Relaxed structures: Cu2ZnSiO4

In Cu2ZnSiO4, every Cu atom was replaced by Li, Ag or In. Each began in the structure of Cu2ZnSiO4, and the atoms and the lattice relaxed within its symmetry.

Cu2ZnSiO4 (C2/m), relaxed in r2SCAN (VASP):
{"group": "C2/m", "cell": {"a": 11.391, "b": 2.818, "c": 5.231, "beta": 97.98}, "sites": [["Cu", "4i", 0.248, 0.5, 0.7843], ["O", "4i", 0.0836, 0.5, 0.7411], ["O", "4i", 0.0863, 0, 0.1589], ["Si", "2b", 0, 0.5, 0], ["Zn", "2c", 0, 0, 0.5]]}

Cu2ZnSiO4 (C2/m), relaxed in PBEsol (Quantum ESPRESSO):
{"group": "C2/m", "cell": {"a": 11.356, "b": 2.812, "c": 5.218, "beta": 97.99}, "sites": [["Cu", "4i", 0.248, 0.5, 0.7848], ["O", "4i", 0.0842, 0.5, 0.7401], ["O", "4i", 0.0868, 0, 0.16], ["Si", "2b", 0, 0.5, 0], ["Zn", "2c", 0, 0, 0.5]]}

Cu2ZnSiO4 (C2/m), relaxed in GAM (VASP):
{"group": "C2/m", "cell": {"a": 11.565, "b": 2.899, "c": 5.335, "beta": 97.62}, "sites": [["Cu", "4i", 0.2472, 0.5, 0.7798], ["O", "4i", 0.0809, 0.5, 0.7423], ["O", "4i", 0.0857, 0, 0.1561], ["Si", "2b", 0, 0.5, 0], ["Zn", "2c", 0, 0, 0.5]]}

Li2ZnSiO4 (C2/m), relaxed in PBEsol (Quantum ESPRESSO):
{"group": "C2/m", "cell": {"a": 9.562, "b": 2.788, "c": 5.095, "beta": 100.46}, "sites": [["Li", "4i", 0.2453, 0, 0.2463], ["O", "4i", 0.1072, 0, 0.8971], ["O", "4i", 0.111, 0.5, 0.3202], ["Si", "2b", 0, 0.5, 0], ["Zn", "2c", 0, 0, 0.5]]}

Li2ZnSiO4 (C2/m), relaxed in GAM (VASP):
{"group": "C2/m", "cell": {"a": 9.774, "b": 2.826, "c": 5.254, "beta": 96.83}, "sites": [["Li", "4i", 0.2356, 0, 0.221], ["O", "4i", 0.1034, 0.5, 0.2997], ["O", "4i", 0.1061, 0, 0.8896], ["Si", "2b", 0, 0.5, 0], ["Zn", "2c", 0, 0, 0.5]]}

Ag2ZnSiO4 (C2/m), relaxed in PBEsol (Quantum ESPRESSO):
{"group": "C2/m", "cell": {"a": 12.224, "b": 2.852, "c": 5.215, "beta": 95.85}, "sites": [["Ag", "4i", 0.2481, 0.5, 0.759], ["O", "4i", 0.0771, 0.5, 0.7312], ["O", "4i", 0.08, 0, 0.1523], ["Si", "2b", 0, 0.5, 0], ["Zn", "2c", 0, 0, 0.5]]}

Ag2ZnSiO4 (C2/m), relaxed in GAM (VASP):
{"group": "C2/m", "cell": {"a": 12.517, "b": 2.944, "c": 5.346, "beta": 95.79}, "sites": [["Ag", "4i", 0.2469, 0.5, 0.7587], ["O", "4i", 0.0732, 0.5, 0.7353], ["O", "4i", 0.0791, 0, 0.1492], ["Si", "2b", 0, 0.5, 0], ["Zn", "2c", 0, 0, 0.5]]}

In2ZnSiO4 (C2/m), relaxed in PBEsol (Quantum ESPRESSO):
{"group": "C2/m", "cell": {"a": 12.918, "b": 2.869, "c": 5.222, "beta": 96.41}, "sites": [["In", "4i", 0.2459, 0.5, 0.751], ["O", "4i", 0.0741, 0.5, 0.7347], ["O", "4i", 0.0759, 0, 0.1552], ["Si", "2b", 0, 0.5, 0], ["Zn", "2c", 0, 0, 0.5]]}

In2ZnSiO4 (C2/m), relaxed in GAM (VASP):
{"group": "C2/m", "cell": {"a": 13.135, "b": 2.953, "c": 5.321, "beta": 96.12}, "sites": [["In", "4i", 0.246, 0.5, 0.7519], ["O", "4i", 0.0722, 0.5, 0.7391], ["O", "4i", 0.0751, 0, 0.1543], ["Si", "2b", 0, 0.5, 0], ["Zn", "2c", 0, 0, 0.5]]}
